Relaxed structures from a DFT study of interstitial Ti in Ge (Fd-3m)

They can include metastable forms and reference structures, such as a clean host or a free molecule. Learned potentials proposed many of the starting structures, and made any amorphous part.

A periodic cell (Ge54Ti, charge +4), relaxed in r2SCAN:
55
Lattice="8.5147 -8.5147 0 8.5147 0 8.5147 0 -8.5147 8.5147" pbc="T T T"
Ge 7.791 -6.398 2.136
Ge 4.955 -3.56 2.135
Ge 2.049 -0.788 2.069
Ge 6.383 -7.803 3.549
Ge 3.55 -4.967 3.549
Ge 9.224 -10.644 3.62
Ge 4.967 -6.385 4.936
Ge 7.786 -9.207 4.967
Ge 10.58 -6.398 4.976
Ge 2.146 -3.565 4.969
Ge 7.786 -3.57 4.966
Ge 4.961 -0.772 4.973
Ge 9.232 -13.453 6.423
Ge 6.419 -10.64 6.42
Ge 12.028 -10.647 6.423
Ge 3.568 -7.788 6.364
Ge 9.214 -7.837 6.426
Ge 6.368 -4.982 6.366
Ge 7.825 -12.046 7.831
Ge 4.964 -9.208 7.768
Ge 10.619 -9.245 7.834
Ge 2.15 -6.395 7.772
Ge 7.782 -6.378 7.774
Ge 4.969 -3.566 7.772
Ge 13.48 -6.39 7.891
Ge 10.566 -3.471 7.885
Ge 7.881 -0.789 7.886
Ge 9.238 -16.261 9.216
Ge 6.416 -13.452 9.239
Ge 12.033 -13.453 9.204
Ge 14.84 -10.659 9.217
Ge 3.609 -10.627 9.214
Ge 6.412 -7.833 9.204
Ge 12.029 -7.837 9.241
Ge 9.213 -5.026 9.215
Ge 9.22 -10.645 9.273
Ge 4.964 -6.388 10.543
Ge 7.885 -3.472 10.581
Ge 10.643 -12.066 10.652
Ge 7.802 -9.222 10.653
Ge 13.493 -9.213 10.65
Ge 10.657 -6.376 10.652
Ge 12.023 -16.364 11.961
Ge 9.213 -13.472 12.042
Ge 14.946 -13.438 11.96
Ge 6.401 -10.658 12.041
Ge 12.047 -10.629 12.039
Ge 9.236 -7.817 12.042
Ti 13.479 -14.902 13.531
Ge 13.488 -12.003 13.483
Ge 10.665 -9.203 13.479
Ge 7.866 -6.382 13.489
Ge 9.226 -10.642 14.824
Ge 12.001 -13.408 14.949
Ge 14.97 -16.387 14.951

A periodic cell (Ge54Ti, charge +2, atomic moments summing to 1.5 μB), relaxed in r2SCAN:
55
Lattice="8.5147 -8.5147 0 8.5147 0 8.5147 0 -8.5147 8.5147" pbc="T T T"
Ge 7.795 -6.389 2.13
Ge 4.963 -3.56 2.128
Ge 2.091 -0.745 2.101
Ge 9.224 -10.645 3.579
Ge 6.383 -7.803 3.552
Ge 3.551 -4.97 3.553
Ge 7.797 -9.22 4.957
Ge 4.968 -6.386 4.957
Ge 10.579 -6.361 4.973
Ge 2.135 -3.555 4.958
Ge 7.802 -3.551 4.967
Ge 4.99 -0.774 4.969
Ge 9.234 -13.466 6.402
Ge 12.046 -10.652 6.401
Ge 6.402 -10.637 6.402
Ge 3.553 -7.801 6.378
Ge 9.214 -7.823 6.401
Ge 6.383 -4.969 6.378
Ge 7.811 -12.058 7.803
Ge 4.962 -9.22 7.783
Ge 10.636 -9.231 7.803
Ge 2.135 -6.391 7.784
Ge 7.798 -6.383 7.783
Ge 13.478 -6.383 7.827
Ge 4.971 -3.554 7.783
Ge 10.578 -3.484 7.899
Ge 7.866 -0.77 7.896
Ge 9.241 -16.281 9.238
Ge 6.399 -13.47 9.226
Ge 12.044 -13.463 9.202
Ge 14.862 -10.659 9.238
Ge 3.586 -10.626 9.239
Ge 9.224 -10.644 9.23
Ge 6.405 -7.825 9.202
Ge 12.049 -7.818 9.226
Ge 9.208 -5.008 9.239
Ge 10.641 -12.06 10.63
Ge 7.807 -9.229 10.63
Ge 13.484 -9.215 10.643
Ge 4.967 -6.387 10.55
Ge 10.653 -6.385 10.646
Ge 7.84 -3.515 10.613
Ge 12.033 -16.353 11.996
Ge 9.211 -13.459 12.044
Ge 14.934 -13.453 11.999
Ge 6.408 -10.66 12.042
Ge 12.041 -10.63 12.044
Ge 9.238 -7.83 12.045
Ti 13.478 -14.9 13.526
Ge 13.459 -12.002 13.485
Ge 10.648 -9.222 13.482
Ge 7.87 -6.412 13.488
Ge 15.002 -16.423 14.944
Ge 11.959 -13.373 14.945
Ge 9.224 -10.642 14.884

A periodic cell (Ge54Ti), relaxed in r2SCAN:
55
Lattice="8.5147 -8.5147 0 8.5147 0 8.5147 0 -8.5147 8.5147" pbc="T T T"
Ge 7.791 -6.367 2.128
Ge 4.979 -3.562 2.126
Ge 2.136 -0.689 2.166
Ge 9.219 -10.648 3.564
Ge 6.386 -7.805 3.554
Ge 3.544 -4.968 3.552
Ge 5.039 -0.806 4.949
Ge 7.806 -9.222 4.97
Ge 4.966 -6.385 4.963
Ge 10.602 -6.289 4.975
Ge 2.128 -3.552 4.97
Ge 7.828 -3.538 4.977
Ge 9.219 -13.492 6.385
Ge 6.374 -10.654 6.38
Ge 12.069 -10.644 6.387
Ge 3.541 -7.809 6.384
Ge 9.242 -7.791 6.374
Ge 6.394 -4.962 6.384
Ge 13.462 -6.357 7.693
Ge 7.794 -12.074 7.786
Ge 4.964 -9.232 7.781
Ge 10.657 -9.212 7.783
Ge 2.124 -6.386 7.788
Ge 7.814 -6.39 7.78
Ge 4.967 -3.548 7.789
Ge 7.832 -0.744 7.932
Ge 10.57 -3.473 7.957
Ge 6.363 -13.497 9.195
Ge 12.048 -13.47 9.192
Ge 9.23 -10.645 9.193
Ge 6.409 -7.832 9.178
Ge 12.086 -7.781 9.189
Ge 9.252 -16.281 9.272
Ge 14.862 -10.679 9.277
Ge 3.582 -10.599 9.283
Ge 9.182 -5.005 9.277
Ge 4.977 -6.396 10.489
Ge 10.641 -12.056 10.614
Ge 7.815 -9.237 10.61
Ge 13.464 -9.21 10.64
Ge 10.656 -6.404 10.637
Ge 7.776 -3.576 10.682
Ge 12.121 -16.307 12.027
Ge 14.868 -13.548 12.041
Ge 6.434 -10.669 12.044
Ge 9.244 -7.852 12.044
Ge 9.22 -13.445 12.053
Ge 12.031 -10.636 12.055
Ti 13.463 -14.9 13.544
Ge 13.415 -12.01 13.479
Ge 10.633 -9.241 13.49
Ge 7.889 -6.463 13.473
Ge 15.047 -16.478 14.885
Ge 11.887 -13.283 14.937
Ge 9.211 -10.627 14.947

A periodic cell (Ge54Ti, atomic moments summing to 1.4 μB), relaxed in r2SCAN:
55
Lattice="8.5147 -8.5147 0 8.5147 0 8.5147 0 -8.5147 8.5147" pbc="T T T"
Ge 7.803 -6.382 2.136
Ge 4.97 -3.55 2.134
Ge 2.088 -0.749 2.099
Ge 9.209 -10.659 3.57
Ge 6.381 -7.809 3.554
Ge 3.544 -4.973 3.553
Ge 4.982 -0.72 4.95
Ge 7.801 -9.223 4.97
Ge 4.961 -6.392 4.966
Ge 10.622 -6.369 4.953
Ge 2.133 -3.55 4.969
Ge 7.802 -3.545 4.964
Ge 9.23 -13.482 6.397
Ge 6.381 -10.644 6.394
Ge 12.066 -10.635 6.386
Ge 3.543 -7.811 6.396
Ge 9.226 -7.804 6.389
Ge 6.384 -4.968 6.388
Ge 7.801 -12.066 7.794
Ge 4.971 -9.223 7.796
Ge 10.646 -9.221 7.796
Ge 2.133 -6.381 7.798
Ge 7.805 -6.391 7.792
Ge 13.48 -6.379 7.839
Ge 4.961 -3.546 7.79
Ge 10.595 -3.519 7.858
Ge 7.831 -0.752 7.862
Ge 9.228 -16.296 9.234
Ge 6.394 -13.472 9.236
Ge 12.051 -13.473 9.215
Ge 14.864 -10.655 9.247
Ge 3.568 -10.64 9.234
Ge 9.225 -10.646 9.216
Ge 6.395 -7.822 9.212
Ge 12.054 -7.811 9.233
Ge 9.211 -4.998 9.246
Ge 10.641 -12.057 10.631
Ge 7.81 -9.231 10.629
Ge 13.463 -9.224 10.648
Ge 4.961 -6.397 10.553
Ge 10.641 -6.403 10.646
Ge 7.801 -3.548 10.626
Ge 12.018 -16.354 11.978
Ge 14.928 -13.478 12.031
Ge 9.224 -13.462 12.064
Ge 6.398 -10.64 12.063
Ge 12.035 -10.639 12.071
Ge 9.239 -7.843 12.065
Ti 13.509 -14.883 13.457
Ge 13.458 -11.987 13.454
Ge 10.646 -9.23 13.482
Ge 7.903 -6.415 13.451
Ge 9.221 -10.641 14.899
Ge 15.005 -16.359 14.952
Ge 12.019 -13.379 14.955

A periodic cell (Ge54Ti, charge -2), relaxed in r2SCAN:
55
Lattice="8.5147 -8.5147 0 8.5147 0 8.5147 0 -8.5147 8.5147" pbc="T T T"
Ge 2.093 -0.783 2.032
Ge 7.905 -6.344 2.066
Ge 5.01 -3.541 2.082
Ge 9.22 -10.702 3.527
Ge 6.443 -7.72 3.51
Ge 3.581 -4.949 3.535
Ge 7.918 -9.121 4.899
Ge 7.887 -3.5 4.93
Ge 5.007 -6.349 4.968
Ge 2.138 -3.567 4.977
Ge 5.043 -0.813 4.966
Ge 9.44 -7.613 6.169
Ge 9.226 -13.525 6.393
Ge 12.114 -10.708 6.41
Ge 6.492 -10.507 6.363
Ge 3.532 -7.719 6.413
Ge 6.45 -4.909 6.351
Ge 7.833 -12.034 7.747
Ge 10.743 -9.105 7.654
Ge 13.535 -6.351 7.69
Ge 7.947 -6.319 7.67
Ge 10.645 -3.506 7.73
Ge 4.979 -9.181 7.759
Ge 4.984 -3.624 7.842
Ge 2.052 -6.442 7.881
Ge 7.442 -1.075 8.12
Ge 9.242 -10.47 9.046
Ge 9.093 -16.473 9.139
Ge 6.539 -7.794 9.056
Ge 12.065 -13.632 9.245
Ge 6.429 -13.474 9.178
Ge 3.572 -10.658 9.165
Ge 12.116 -7.723 9.169
Ge 9.281 -4.933 9.213
Ge 14.078 -11.435 10.116
Ge 10.566 -11.692 10.611
Ge 7.849 -9.182 10.595
Ge 13.485 -9.119 10.634
Ge 5.082 -6.638 10.564
Ge 10.669 -6.374 10.62
Ge 7.785 -3.708 10.733
Ti 12.333 -13.016 11.777
Ge 12.148 -16.56 11.987
Ge 9.291 -13.328 11.975
Ge 6.462 -10.662 12.029
Ge 14.893 -13.711 12.123
Ge 9.192 -7.742 12.086
Ge 11.917 -10.254 12.167
Ge 10.962 -14.776 13.141
Ge 13.454 -11.76 13.539
Ge 10.48 -9.106 13.641
Ge 7.739 -6.495 13.592
Ge 12.117 -13.371 14.855
Ge 14.938 -16.488 15.027
Ge 9.099 -10.57 15.034

A periodic cell (Ge54Ti, charge -2, atomic moments summing to 1.4 μB), relaxed in r2SCAN:
55
Lattice="8.5147 -8.5147 0 8.5147 0 8.5147 0 -8.5147 8.5147" pbc="T T T"
Ge 2.103 -0.717 2.038
Ge 7.887 -6.355 2.058
Ge 5.003 -3.523 2.102
Ge 9.242 -10.674 3.51
Ge 6.427 -7.725 3.513
Ge 3.58 -4.947 3.545
Ge 10.821 -6.275 4.789
Ge 7.892 -9.146 4.89
Ge 5.024 -0.686 4.935
Ge 5 -6.352 4.979
Ge 2.154 -3.538 4.971
Ge 7.889 -3.508 4.953
Ge 9.36 -7.679 6.246
Ge 6.477 -10.568 6.336
Ge 9.249 -13.522 6.368
Ge 12.129 -10.639 6.37
Ge 3.53 -7.736 6.414
Ge 6.442 -4.912 6.364
Ge 7.836 -12.064 7.739
Ge 4.976 -9.231 7.724
Ge 10.738 -9.12 7.695
Ge 7.903 -6.341 7.715
Ge 13.541 -6.348 7.716
Ge 5.07 -3.49 7.806
Ge 10.631 -3.513 7.754
Ge 2.085 -6.419 7.865
Ge 7.424 -1.06 8.112
Ge 9.099 -16.447 9.111
Ge 12.171 -13.604 9.142
Ge 9.251 -10.531 9.068
Ge 6.55 -7.916 9.061
Ge 6.418 -13.462 9.198
Ge 3.565 -10.644 9.185
Ge 12.113 -7.719 9.19
Ge 9.265 -4.943 9.226
Ge 14.055 -11.442 10.156
Ge 5.139 -6.599 10.429
Ge 10.616 -11.743 10.602
Ge 7.883 -9.238 10.611
Ge 10.665 -6.368 10.633
Ge 13.441 -9.134 10.675
Ge 7.796 -3.681 10.722
Ti 12.314 -13.104 11.757
Ge 12.136 -16.386 11.943
Ge 9.274 -13.358 11.968
Ge 14.925 -13.733 12.073
Ge 6.441 -10.638 12.056
Ge 9.21 -7.768 12.085
Ge 11.893 -10.296 12.219
Ge 13.479 -11.807 13.453
Ge 7.768 -6.493 13.555
Ge 10.474 -9.114 13.659
Ge 12.136 -13.369 14.871
Ge 14.957 -16.445 15.02
Ge 9.091 -10.571 15.052

A periodic cell (Ge54Ti, charge -4), relaxed in r2SCAN:
55
Lattice="8.5147 -8.5147 0 8.5147 0 8.5147 0 -8.5147 8.5147" pbc="T T T"
Ge 7.878 -6.424 2.035
Ge 5.035 -3.535 2.054
Ge 2.172 -0.674 2.058
Ge 9.261 -10.695 3.446
Ge 6.398 -7.8 3.489
Ge 3.607 -4.962 3.497
Ge 10.772 -6.407 4.848
Ge 7.821 -9.27 4.868
Ge 2.164 -3.557 4.936
Ge 7.897 -3.536 4.94
Ge 5.024 -0.696 4.942
Ge 5.017 -6.361 4.959
Ge 9.145 -13.568 6.205
Ge 6.272 -10.646 6.26
Ge 9.26 -7.792 6.267
Ge 12.177 -10.71 6.359
Ge 3.524 -7.737 6.39
Ge 6.467 -4.947 6.401
Ge 7.757 -12.06 7.611
Ge 13.632 -6.488 7.649
Ge 10.725 -9.211 7.663
Ge 10.796 -3.557 7.67
Ge 5.04 -9.082 7.816
Ge 2.019 -6.396 7.768
Ge 7.943 -6.358 7.785
Ge 5.075 -3.551 7.907
Ge 7.491 -1.111 8.037
Ge 9.131 -10.575 8.992
Ge 9.139 -16.476 9.075
Ge 6.436 -13.503 9.14
Ge 12.189 -7.798 9.084
Ge 12.098 -13.669 9.214
Ge 3.609 -10.6 9.164
Ge 9.392 -4.922 9.201
Ge 6.47 -7.682 9.291
Ge 10.526 -12.034 10.283
Ge 14.2 -11.677 10.355
Ge 13.643 -9.24 10.426
Ge 10.761 -6.442 10.547
Ge 7.875 -9.201 10.575
Ge 7.871 -4.051 10.988
Ge 5.766 -6.182 11.181
Ge 11.726 -10.263 11.584
Ge 12.269 -16.262 11.892
Ti 12.397 -12.98 11.88
Ge 9.294 -13.44 11.965
Ge 6.455 -10.637 12.027
Ge 9.248 -7.758 12.023
Ge 7.581 -6.388 13.214
Ge 14.506 -12.84 13.305
Ge 10.566 -9.175 13.515
Ge 12.398 -11.105 13.787
Ge 12.302 -13.517 14.76
Ge 15.121 -16.477 14.902
Ge 9.2 -10.621 14.994

A periodic cell (Ge54Ti, charge -3, atomic moments summing to 0.6 μB), relaxed in r2SCAN:
55
Lattice="8.5147 -8.5147 0 8.5147 0 8.5147 0 -8.5147 8.5147" pbc="T T T"
Ge 7.854 -6.449 2.017
Ge 5.023 -3.543 2.067
Ge 2.208 -0.646 2.061
Ge 9.292 -10.652 3.448
Ge 6.387 -7.81 3.492
Ge 3.601 -4.964 3.508
Ge 10.75 -6.374 4.831
Ge 7.852 -9.238 4.869
Ge 2.165 -3.551 4.932
Ge 7.866 -3.531 4.944
Ge 5.022 -0.667 4.939
Ge 5.009 -6.373 4.952
Ge 9.192 -13.607 6.205
Ge 6.41 -10.656 6.302
Ge 12.163 -10.679 6.343
Ge 9.267 -7.764 6.279
Ge 3.559 -7.805 6.367
Ge 6.444 -4.962 6.395
Ge 7.834 -12.109 7.641
Ge 13.632 -6.406 7.627
Ge 10.73 -9.182 7.669
Ge 10.697 -3.558 7.745
Ge 5.064 -9.138 7.809
Ge 2.056 -6.452 7.754
Ge 7.911 -6.361 7.794
Ge 4.978 -3.609 7.853
Ge 7.522 -1.08 8.038
Ge 9.158 -10.562 8.997
Ge 9.154 -16.48 9.078
Ge 12.172 -7.739 9.076
Ge 12.068 -13.678 9.202
Ge 6.439 -13.483 9.151
Ge 3.609 -10.616 9.169
Ge 6.463 -7.709 9.293
Ge 9.318 -4.938 9.255
Ge 14.171 -11.584 10.189
Ge 10.498 -12.088 10.278
Ge 13.516 -9.221 10.501
Ge 7.868 -9.222 10.576
Ge 10.737 -6.428 10.575
Ge 7.819 -3.897 10.952
Ge 5.816 -6.182 11.162
Ge 11.679 -10.362 11.664
Ti 12.481 -13.02 11.824
Ge 12.286 -16.212 11.887
Ge 9.242 -13.458 11.955
Ge 6.433 -10.63 12.028
Ge 9.244 -7.792 12.033
Ge 14.604 -12.878 13.24
Ge 7.605 -6.43 13.244
Ge 10.557 -9.223 13.518
Ge 12.63 -11.126 13.803
Ge 12.2 -13.447 14.78
Ge 15.108 -16.456 14.92
Ge 9.174 -10.616 14.997

A periodic cell (Ge54Ti, charge -1, atomic moments summing to 0.7 μB), relaxed in r2SCAN:
55
Lattice="8.5147 -8.5147 0 8.5147 0 8.5147 0 -8.5147 8.5147" pbc="T T T"
Ge 7.79 -6.356 2.13
Ge 4.974 -3.566 2.11
Ge 2.127 -0.679 2.166
Ge 6.386 -7.81 3.549
Ge 9.215 -10.645 3.57
Ge 3.546 -4.97 3.551
Ge 5.05 -0.81 4.893
Ge 7.798 -9.223 4.982
Ge 4.965 -6.391 4.966
Ge 10.629 -6.293 4.999
Ge 2.128 -3.553 4.972
Ge 7.821 -3.541 4.97
Ge 9.212 -13.502 6.38
Ge 6.36 -10.658 6.39
Ge 12.087 -10.632 6.366
Ge 3.538 -7.812 6.395
Ge 9.239 -7.788 6.382
Ge 6.393 -4.965 6.39
Ge 13.433 -6.301 7.684
Ge 7.795 -12.075 7.788
Ge 4.96 -9.232 7.801
Ge 10.672 -9.208 7.778
Ge 2.121 -6.38 7.794
Ge 7.812 -6.39 7.798
Ge 4.96 -3.545 7.787
Ge 10.523 -3.429 7.923
Ge 7.806 -0.725 7.906
Ge 6.351 -13.498 9.188
Ge 12.05 -13.473 9.201
Ge 9.243 -10.646 9.186
Ge 6.402 -7.827 9.2
Ge 12.105 -7.767 9.176
Ge 9.235 -16.281 9.265
Ge 14.864 -10.677 9.272
Ge 3.555 -10.602 9.285
Ge 9.188 -4.986 9.279
Ge 4.984 -6.383 10.514
Ge 10.644 -12.056 10.624
Ge 7.825 -9.242 10.607
Ge 13.457 -9.219 10.638
Ge 10.669 -6.402 10.619
Ge 7.772 -3.576 10.685
Ge 12.11 -16.311 12.028
Ge 6.432 -10.69 12.02
Ge 9.27 -7.851 12.025
Ge 9.234 -13.454 12.074
Ge 14.897 -13.548 12.054
Ge 12.048 -10.657 12.081
Ge 7.915 -6.479 13.442
Ti 13.527 -14.951 13.526
Ge 13.411 -12.055 13.513
Ge 10.639 -9.241 13.485
Ge 15.035 -16.485 14.857
Ge 9.169 -10.587 14.93
Ge 11.886 -13.307 15.025

A periodic cell (Ge54Ti, charge -1, atomic moments summing to 2.1 μB), relaxed in r2SCAN:
55
Lattice="8.5147 -8.5147 0 8.5147 0 8.5147 0 -8.5147 8.5147" pbc="T T T"
Ge 7.806 -6.363 2.142
Ge 4.979 -3.571 2.108
Ge 2.111 -0.723 2.119
Ge 3.544 -4.973 3.546
Ge 9.221 -10.643 3.584
Ge 6.384 -7.808 3.557
Ge 10.637 -6.312 4.947
Ge 5.013 -0.835 4.875
Ge 7.803 -9.214 4.981
Ge 4.965 -6.384 4.965
Ge 2.129 -3.561 4.971
Ge 7.81 -3.541 4.959
Ge 9.214 -13.502 6.39
Ge 6.374 -10.651 6.4
Ge 12.074 -10.649 6.382
Ge 3.541 -7.807 6.396
Ge 9.245 -7.779 6.378
Ge 6.388 -4.962 6.391
Ge 7.804 -12.07 7.795
Ge 4.964 -9.222 7.804
Ge 10.677 -9.201 7.776
Ge 2.126 -6.385 7.806
Ge 7.806 -6.383 7.795
Ge 13.48 -6.296 7.76
Ge 4.962 -3.553 7.801
Ge 10.547 -3.45 7.867
Ge 7.804 -0.725 7.87
Ge 6.389 -13.49 9.222
Ge 12.053 -13.479 9.234
Ge 9.247 -10.641 9.18
Ge 6.393 -7.816 9.226
Ge 12.101 -7.773 9.189
Ge 9.218 -16.295 9.256
Ge 14.863 -10.656 9.258
Ge 3.562 -10.638 9.252
Ge 9.206 -4.98 9.251
Ge 10.639 -12.049 10.619
Ge 7.83 -9.242 10.587
Ge 13.461 -9.216 10.646
Ge 4.969 -6.384 10.611
Ge 10.66 -6.398 10.616
Ge 7.814 -3.53 10.643
Ge 12.048 -16.382 12.045
Ge 6.438 -10.687 12.007
Ge 9.249 -7.846 12.024
Ge 14.941 -13.464 12.062
Ge 9.226 -13.448 12.07
Ge 12.035 -10.649 12.078
Ge 7.876 -6.443 13.439
Ti 13.488 -14.94 13.549
Ge 13.433 -12.047 13.5
Ge 10.637 -9.224 13.479
Ge 14.97 -16.472 14.877
Ge 9.173 -10.598 14.903
Ge 11.93 -13.378 15.037

A periodic cell (Ge54Ti, charge +1, atomic moments summing to 2.1 μB), relaxed in r2SCAN:
55
Lattice="8.5147 -8.5147 0 8.5147 0 8.5147 0 -8.5147 8.5147" pbc="T T T"
Ge 7.801 -6.385 2.133
Ge 4.969 -3.551 2.133
Ge 2.086 -0.754 2.082
Ge 9.223 -10.645 3.577
Ge 6.385 -7.805 3.554
Ge 3.548 -4.967 3.554
Ge 7.8 -9.221 4.965
Ge 4.966 -6.387 4.959
Ge 10.592 -6.378 4.953
Ge 2.133 -3.553 4.965
Ge 7.799 -3.552 4.96
Ge 4.973 -0.753 4.955
Ge 9.231 -13.474 6.401
Ge 6.394 -10.64 6.4
Ge 12.056 -10.647 6.399
Ge 3.55 -7.805 6.384
Ge 9.217 -7.812 6.399
Ge 6.383 -4.968 6.385
Ge 7.81 -12.059 7.803
Ge 4.967 -9.22 7.792
Ge 10.641 -9.226 7.799
Ge 2.134 -6.388 7.793
Ge 7.797 -6.387 7.793
Ge 4.965 -3.554 7.792
Ge 10.599 -3.507 7.848
Ge 7.847 -0.755 7.848
Ge 13.484 -6.386 7.876
Ge 9.226 -16.295 9.228
Ge 6.404 -13.463 9.242
Ge 12.05 -13.47 9.216
Ge 3.574 -10.642 9.227
Ge 9.227 -10.64 9.227
Ge 14.872 -10.646 9.228
Ge 6.396 -7.818 9.216
Ge 12.045 -7.822 9.242
Ge 9.221 -4.995 9.228
Ge 10.641 -12.059 10.633
Ge 7.807 -9.228 10.633
Ge 13.478 -9.222 10.648
Ge 4.965 -6.387 10.58
Ge 10.646 -6.389 10.648
Ge 7.843 -3.509 10.598
Ge 12.003 -16.375 11.993
Ge 14.957 -13.43 11.995
Ge 9.218 -13.464 12.055
Ge 6.399 -10.646 12.058
Ge 12.049 -10.642 12.059
Ge 9.23 -7.823 12.057
Ti 13.482 -14.903 13.472
Ge 13.478 -12.021 13.471
Ge 10.648 -9.223 13.476
Ge 7.855 -6.393 13.47
Ge 9.224 -10.645 14.88
Ge 14.964 -16.377 14.972
Ge 12.004 -13.422 14.971

A periodic cell (Ge54Ti, charge +3, atomic moments summing to 0.8 μB), relaxed in r2SCAN:
55
Lattice="8.5147 -8.5147 0 8.5147 0 8.5147 0 -8.5147 8.5147" pbc="T T T"
Ge 7.796 -6.396 2.132
Ge 4.958 -3.556 2.131
Ge 2.064 -0.772 2.087
Ge 6.384 -7.804 3.55
Ge 9.219 -10.65 3.594
Ge 3.553 -4.968 3.55
Ge 4.967 -6.387 4.948
Ge 7.794 -9.216 4.959
Ge 10.585 -6.385 4.98
Ge 2.14 -3.558 4.959
Ge 7.793 -3.559 4.966
Ge 4.969 -0.767 4.976
Ge 9.236 -13.457 6.414
Ge 12.039 -10.65 6.414
Ge 6.41 -10.633 6.415
Ge 3.557 -7.797 6.372
Ge 9.215 -7.831 6.415
Ge 6.377 -4.975 6.372
Ge 7.816 -12.053 7.815
Ge 4.96 -9.213 7.78
Ge 10.63 -9.238 7.82
Ge 2.142 -6.392 7.779
Ge 7.793 -6.379 7.779
Ge 4.974 -3.558 7.779
Ge 13.48 -6.388 7.869
Ge 10.568 -3.483 7.886
Ge 7.872 -0.785 7.886
Ge 9.238 -16.276 9.223
Ge 6.408 -13.46 9.237
Ge 12.039 -13.457 9.199
Ge 14.857 -10.66 9.23
Ge 3.591 -10.63 9.223
Ge 9.222 -10.646 9.247
Ge 6.41 -7.83 9.199
Ge 12.039 -7.828 9.239
Ge 9.208 -5.012 9.229
Ge 4.967 -6.386 10.533
Ge 10.64 -12.065 10.637
Ge 7.807 -9.225 10.637
Ge 13.489 -9.217 10.647
Ge 10.653 -6.377 10.648
Ge 7.854 -3.503 10.607
Ge 12.035 -16.35 11.956
Ge 9.214 -13.468 12.045
Ge 14.923 -13.455 11.99
Ge 6.403 -10.653 12.042
Ge 12.042 -10.631 12.039
Ge 9.238 -7.822 12.042
Ti 13.471 -14.91 13.535
Ge 13.473 -11.989 13.489
Ge 10.655 -9.213 13.478
Ge 7.877 -6.394 13.492
Ge 9.225 -10.643 14.852
Ge 14.992 -16.393 14.953
Ge 11.996 -13.385 14.953

A periodic cell (Ge54Ti, charge -1, atomic moments summing to 0.8 μB), relaxed in r2SCAN:
55
Lattice="8.5147 -8.5147 0 8.5147 0 8.5147 0 -8.5147 8.5147" pbc="T T T"
Ge 4.881 -3.548 2.109
Ge 2.087 -0.755 2.105
Ge 7.777 -6.375 2.159
Ge 9.191 -10.711 3.521
Ge 3.443 -4.96 3.526
Ge 6.397 -7.754 3.659
Ge 10.789 -6.409 4.895
Ge 7.741 -3.364 4.894
Ge 4.951 -0.676 4.946
Ge 7.842 -9.263 4.969
Ge 4.889 -6.312 4.974
Ge 2.098 -3.54 4.967
Ge 9.431 -7.877 6.33
Ge 6.281 -4.726 6.335
Ge 9.204 -13.463 6.427
Ge 12.052 -10.614 6.385
Ge 6.375 -10.563 6.489
Ge 3.589 -7.78 6.49
Ti 8.94 -5.212 6.596
Ge 7.099 -7.058 6.684
Ge 7.797 -12.033 7.842
Ge 2.122 -6.354 7.841
Ge 13.454 -6.39 7.836
Ge 7.767 -0.701 7.834
Ge 10.726 -9.235 7.864
Ge 4.922 -3.422 7.861
Ge 5.064 -9.09 7.995
Ge 10.469 -3.687 7.998
Ge 3.518 -10.636 9.157
Ge 6.737 -7.418 9.223
Ge 8.687 -5.466 9.221
Ge 9.204 -16.301 9.254
Ge 6.362 -13.462 9.257
Ge 12.05 -13.433 9.273
Ge 9.229 -10.62 9.278
Ge 14.899 -10.612 9.317
Ge 12.055 -7.772 9.319
Ge 7.836 -9.126 10.627
Ge 10.524 -6.37 10.623
Ge 5.029 -6.309 10.626
Ge 7.786 -3.629 10.618
Ge 10.654 -12.016 10.72
Ge 13.501 -9.17 10.72
Ge 12.115 -16.338 11.926
Ge 6.321 -10.547 11.934
Ge 9.203 -13.463 12.108
Ge 14.853 -13.415 12.149
Ge 9.249 -7.815 12.15
Ge 12.074 -10.594 12.156
Ge 7.787 -6.366 13.5
Ge 13.472 -12.003 13.593
Ge 10.664 -9.196 13.591
Ge 14.88 -16.304 14.926
Ge 12.04 -13.458 14.974
Ge 9.213 -10.631 14.973
